ZrMn6Sn4Ge2 (P6/mmm)

The starting structure is that of LuFe6Sn6 (P6/mmm), with Fe replaced by Mn, the Sn on one of its sites replaced by Ge, and Lu replaced by Zr.

VASP relaxed the atoms and the lattice in PBE, with PBE PAW potentials (Mn_pv, Ge_d, Zr_sv, Sn_d), a 520 eV cutoff, Gaussian smearing of 0.1 eV and 6×6×2 k-points along the computed cell's own vectors. The spins are collinear and spin–orbit coupling is left out, so no moment has an orbital part. An atom's moment is the part within a sphere round it, so the atoms' moments needn't add up to the cell's. In a test, such moments on V to Ni lay typically 0.2 to 0.4 μB from measured ordered moments. In a test, a search of spin orders like the one below ended with antiparallel spins for three in four known antiferromagnets, and with parallel ones for seven in eight ferromagnets.

Computing times, on virtual CPUs of a shared Intel Xeon server
Method | k-points | Work | Runs | Total CPU time
PBE (VASP) | 6×6×2 | 1 cell of 26 atoms, relaxed | 7 | 7.5 h
A total includes any relaxation, mostly from another method's geometry, and further runs for band edges, spin states, other properties or references, whose cells and meshes can differ.

The PBE formation energy is against the pure elements, each relaxed by the same method, and has no fitted corrections. In a test on known compounds, such values lay typically 0.05 eV per atom from measured enthalpies, and over 0.18 in one case of ten. It doesn't show whether the crystal is stable against other compounds.

Property | Method and value
Net spin moment of the 26-atom cell | PBE gives 0.00 μB
Formation energy | PBE gives −0.122 eV/atom
Volume | PBE gives 16.40 Å³ per atom

In PBE the state given has antiparallel spins that cancel, and no gap or one of under 0.1 eV. Its spins started with sizes of 4 μB on Mn. The cell was doubled to hold this order. The crystal was first relaxed from a start with parallel spins, and two other patterns of signs were then tried at that geometry. The lower lay 8 meV per atom of Mn below the first state, so it was relaxed in its turn and is the one given. The first had parallel spins, with a net moment of 25.89 μB for this cell. So small a difference leaves the true order open. The relaxation kept the symmetry of the atoms and their starting spins. Any distortions of under 0.02 Å were then averaged out.

The crystal is hexagonal (P6/mmm). Its 26-atom cell in POSCAR format:
ZrMn6Sn4Ge2
1.0
5.3478 0 0
-2.6739 4.6313 0
0 0 17.2143
Mn Ge Zr Sn
12 4 2 8
Direct
0.5 0 0.3695
0 0.5 0.3695
0.5 0.5 0.3695
0.5 0 0.1305
0 0.5 0.1305
0.5 0.5 0.1305
0.5 0 0.8695
0 0.5 0.8695
0.5 0.5 0.8695
0.5 0 0.6305
0 0.5 0.6305
0.5 0.5 0.6305
0.3333 0.6667 0.25
0.6667 0.3333 0.25
0.3333 0.6667 0.75
0.6667 0.3333 0.75
0 0 0
0 0 0.5
0.3333 0.6667 0
0.6667 0.3333 0
0 0 0.3323
0 0 0.1677
0.3333 0.6667 0.5
0.6667 0.3333 0.5
0 0 0.8323
0 0 0.6677

Spin moments in μB, in the same order of atoms:
PBE: 2.31 2.31 2.31 2.31 2.31 2.31 −2.31 −2.31 −2.31 −2.31 −2.31 −2.31 −0.13 −0.13 0.13 0.13 0.00 0.00 0.00 0.00 −0.10 −0.10 0.00 0.00 0.10 0.10